Relaxed structures: SnO2

Films of SnO2 with (100) faces were cut to different thicknesses. Each has the bulk's composition, and bare surfaces. The in-plane lattice was held at the bulk's, and all atoms relaxed.

The (100) surface of SnO2 (P42/mnm), 4.8 Å film, relaxed in PBEsol (GPAW):
6
Lattice="4.7617 0 0 0 3.206 0 0 0 17.2362" pbc="T T F"
O 3.207 0 6.396
Sn 2.569 1.603 7.415
O 1.366 0 8.176
O 3.747 1.603 9.06
Sn 0.189 0 9.821
O 0.827 1.603 10.841

The (100) surface of SnO2 (P42/mnm), 7.2 Å film, relaxed in PBEsol (GPAW):
9
Lattice="4.7617 0 0 0 3.206 0 0 0 19.6229" pbc="T T F"
O 3.06 0 6.377
Sn 2.44 1.603 7.41
O 1.297 0 8.23
O 3.758 1.603 8.956
Sn 0 0 9.811
O 1.004 1.603 10.667
O 3.465 0 11.393
Sn 2.322 1.603 12.213
O 1.702 0 13.246

The (100) surface of SnO2 (P42/mnm), 9.5 Å film, relaxed in PBEsol (GPAW):
12
Lattice="4.7617 0 0 0 3.206 0 0 0 22.0096" pbc="T T F"
O 3.11 0 6.366
Sn 2.504 1.603 7.407
O 1.378 0 8.247
O 3.839 1.603 8.937
Sn 0.062 0 9.813
O 1.011 1.603 10.709
O 3.391 0 11.301
Sn 2.443 1.603 12.196
O 1.459 0 13.073
O 3.759 1.603 13.762
Sn 0.123 0 14.602
O 0.729 1.603 15.643

The (100) surface of SnO2 (P42/mnm), 11.9 Å film, relaxed in PBEsol (GPAW):
15
Lattice="4.7617 0 0 0 3.206 0 0 0 24.3962" pbc="T T F"
O 3.047 0 6.367
Sn 2.442 1.603 7.408
O 1.317 0 8.25
O 3.779 1.603 8.936
Sn 0 0 9.814
O 0.946 1.603 10.713
O 3.324 0 11.295
Sn 2.381 1.603 12.198
O 1.438 0 13.101
O 3.816 1.603 13.683
Sn 0 0 14.582
O 0.982 1.603 15.461
O 3.444 0 16.146
Sn 2.32 1.603 16.988
O 1.715 0 18.029
